Relaxed structures: YScPd2Ga2

Films of YScPd2Ga2 with (11-20) faces were cut to different thicknesses. Each has the bulk's composition, and bare surfaces. The in-plane lattice was held at the bulk's, and all atoms relaxed.

YScPd2Ga2 (P-3m1), relaxed in PBEsol (Quantum ESPRESSO):
{"group": "P-3m1", "cell": {"a": 4.392, "c": 6.492}, "sites": [["Ga", "2d", "1/3", "2/3", 0.7198], ["Pd", "2d", "1/3", "2/3", 0.2806], ["Sc", "1b", 0, 0, 0.5], ["Y", "1a", 0, 0, 0]]}

The (11-20) surface of YScPd2Ga2 (P-3m1), 4.4 Å film, relaxed in r2SCAN (VASP):
12
Lattice="6.6251 0 0 0 7.6473 0 0 0 15.1965" pbc="T T F"
Ga 1.918 1.385 6.284
Ga 4.707 6.262 6.284
Pd 4.591 1.185 6.515
Pd 2.034 6.463 6.515
Sc 3.313 3.824 6.72
Y 0 3.824 6.906
Y 0 0 8.29
Sc 3.313 0 8.477
Pd 2.034 2.639 8.682
Pd 4.591 5.008 8.682
Ga 4.707 2.438 8.912
Ga 1.918 5.209 8.912

The (11-20) surface of YScPd2Ga2 (P-3m1), 4.4 Å film, relaxed in PBEsol (Quantum ESPRESSO):
12
Lattice="6.4921 0 0 0 7.6071 0 0 0 15.1965" pbc="T T F"
Ga 1.876 1.345 6.264
Ga 4.616 6.263 6.264
Pd 4.564 1.229 6.539
Pd 1.928 6.378 6.539
Sc 3.246 3.804 6.755
Y 0 3.804 6.887
Y 0 0 8.309
Sc 3.246 0 8.442
Pd 1.928 2.575 8.658
Pd 4.564 5.032 8.658
Ga 4.616 2.459 8.933
Ga 1.876 5.148 8.933

The (11-20) surface of YScPd2Ga2 (P-3m1), 6.6 Å film, relaxed in r2SCAN (VASP):
18
Lattice="6.6251 0 0 0 7.6473 0 0 0 17.3931" pbc="T T F"
Ga 1.97 1.344 6.417
Y 0 3.824 6.409
Ga 4.655 6.304 6.417
Pd 4.584 1.214 6.625
Pd 2.041 6.433 6.625
Sc 3.313 3.824 6.96
Y 0 0 8.697
Sc 3.313 0 8.697
Ga 5.193 2.523 8.697
Pd 1.433 2.564 8.697
Ga 1.432 5.125 8.697
Pd 5.192 5.084 8.697
Sc 3.313 3.824 10.433
Pd 4.584 1.214 10.768
Pd 2.041 6.433 10.768
Ga 1.97 1.344 10.976
Y 0 3.824 10.984
Ga 4.655 6.304 10.976

The (11-20) surface of YScPd2Ga2 (P-3m1), 6.6 Å film, relaxed in PBEsol (Quantum ESPRESSO):
18
Lattice="6.4921 0 0 0 7.6071 0 0 0 17.3931" pbc="T T F"
Ga 1.917 1.32 6.408
Y 0 3.804 6.405
Ga 4.575 6.287 6.408
Pd 4.52 1.222 6.625
Pd 1.972 6.385 6.625
Sc 3.246 3.804 6.973
Y 0 0 8.697
Sc 3.246 0 8.697
Pd 1.433 2.539 8.697
Ga 5.103 2.512 8.697
Ga 1.389 5.095 8.697
Pd 5.059 5.068 8.697
Sc 3.246 3.804 10.42
Pd 4.52 1.222 10.768
Pd 1.972 6.385 10.768
Ga 1.917 1.32 10.985
Y 0 3.804 10.988
Ga 4.575 6.287 10.985

The (11-20) surface of YScPd2Ga2 (P-3m1), 8.8 Å film, relaxed in r2SCAN (VASP):
24
Lattice="6.6251 0 0 0 7.6473 0 0 0 19.5896" pbc="T T F"
Ga 1.925 1.336 6.35
Ga 4.7 6.312 6.35
Pd 4.582 1.19 6.606
Sc 3.313 3.824 6.559
Pd 2.043 6.457 6.606
Y 0 3.824 6.721
Y 0 0 8.638
Sc 3.313 0 8.674
Pd 1.876 2.542 8.709
Ga 4.76 2.562 8.71
Ga 1.865 5.085 8.71
Pd 4.749 5.106 8.709
Ga 1.865 1.261 10.879
Pd 4.749 1.282 10.88
Sc 3.313 3.824 10.916
Pd 1.876 6.365 10.88
Ga 4.76 6.386 10.879
Y 0 3.824 10.952
Y 0 0 12.869
Sc 3.313 0 13.031
Pd 2.043 2.633 12.984
Pd 4.582 5.014 12.984
Ga 4.7 2.488 13.239
Ga 1.925 5.159 13.239

The (11-20) surface of YScPd2Ga2 (P-3m1), 8.8 Å film, relaxed in PBEsol (Quantum ESPRESSO):
24
Lattice="6.4921 0 0 0 7.6071 0 0 0 19.5896" pbc="T T F"
Ga 1.883 1.306 6.348
Ga 4.609 6.301 6.348
Pd 4.533 1.21 6.62
Sc 3.246 3.804 6.606
Pd 1.959 6.397 6.62
Y 0 3.804 6.715
Y 0 0 8.626
Sc 3.246 0 8.669
Pd 1.818 2.526 8.695
Ga 4.691 2.549 8.735
Ga 1.801 5.058 8.735
Pd 4.674 5.081 8.695
Ga 1.801 1.254 10.854
Pd 4.674 1.278 10.895
Sc 3.246 3.804 10.921
Pd 1.818 6.329 10.895
Ga 4.691 6.353 10.854
Y 0 3.804 10.963
Y 0 0 12.875
Sc 3.246 0 12.984
Pd 1.959 2.593 12.969
Pd 4.533 5.014 12.969
Ga 4.609 2.498 13.241
Ga 1.883 5.109 13.241
